Relaxed structures: WPt5

Hydrostatic pressure was applied to WPt5. The atoms and the lattice relaxed at each pressure.

WPt5 (P4/mmm), at 5 GPa, relaxed in r2SCAN (VASP):
{"group": "P4/mmm", "cell": {"a": 2.748, "c": 12.003}, "sites": [["Pt", "1d", 0.5, 0.5, 0.5], ["Pt", "2g", 0, 0, 0.3335], ["Pt", "2h", 0.5, 0.5, 0.1598], ["W", "1a", 0, 0, 0]]}

WPt5 (P4/mmm), at 5 GPa, relaxed in PBEsol (GPAW):
{"group": "P4/mmm", "cell": {"a": 2.734, "c": 11.905}, "sites": [["Pt", "1d", 0.5, 0.5, 0.5], ["Pt", "2g", 0, 0, 0.3336], ["Pt", "2h", 0.5, 0.5, 0.1604], ["W", "1a", 0, 0, 0]]}

WPt5 (P4/mmm), at 10 GPa, relaxed in r2SCAN (VASP):
{"group": "P4/mmm", "cell": {"a": 2.732, "c": 11.948}, "sites": [["Pt", "1d", 0.5, 0.5, 0.5], ["Pt", "2g", 0, 0, 0.3335], ["Pt", "2h", 0.5, 0.5, 0.1603], ["W", "1a", 0, 0, 0]]}

WPt5 (P4/mmm), at 10 GPa, relaxed in PBEsol (GPAW):
{"group": "P4/mmm", "cell": {"a": 2.719, "c": 11.85}, "sites": [["Pt", "1d", 0.5, 0.5, 0.5], ["Pt", "2g", 0, 0, 0.3336], ["Pt", "2h", 0.5, 0.5, 0.1608], ["W", "1a", 0, 0, 0]]}

WPt5 (P4/mmm), at 15 GPa, relaxed in r2SCAN (VASP):
{"group": "P4/mmm", "cell": {"a": 2.719, "c": 11.894}, "sites": [["Pt", "1d", 0.5, 0.5, 0.5], ["Pt", "2g", 0, 0, 0.3336], ["Pt", "2h", 0.5, 0.5, 0.1608], ["W", "1a", 0, 0, 0]]}

WPt5 (P4/mmm), at 15 GPa, relaxed in PBEsol (GPAW):
{"group": "P4/mmm", "cell": {"a": 2.706, "c": 11.799}, "sites": [["Pt", "1d", 0.5, 0.5, 0.5], ["Pt", "2g", 0, 0, 0.3337], ["Pt", "2h", 0.5, 0.5, 0.1612], ["W", "1a", 0, 0, 0]]}

WPt5 (P4/mmm), at 20 GPa, relaxed in r2SCAN (VASP):
{"group": "P4/mmm", "cell": {"a": 2.706, "c": 11.841}, "sites": [["Pt", "1d", 0.5, 0.5, 0.5], ["Pt", "2g", 0, 0, 0.3336], ["Pt", "2h", 0.5, 0.5, 0.1612], ["W", "1a", 0, 0, 0]]}

WPt5 (P4/mmm), at 20 GPa, relaxed in PBEsol (GPAW):
{"group": "P4/mmm", "cell": {"a": 2.694, "c": 11.75}, "sites": [["Pt", "1d", 0.5, 0.5, 0.5], ["Pt", "2g", 0, 0, 0.3337], ["Pt", "2h", 0.5, 0.5, 0.1616], ["W", "1a", 0, 0, 0]]}
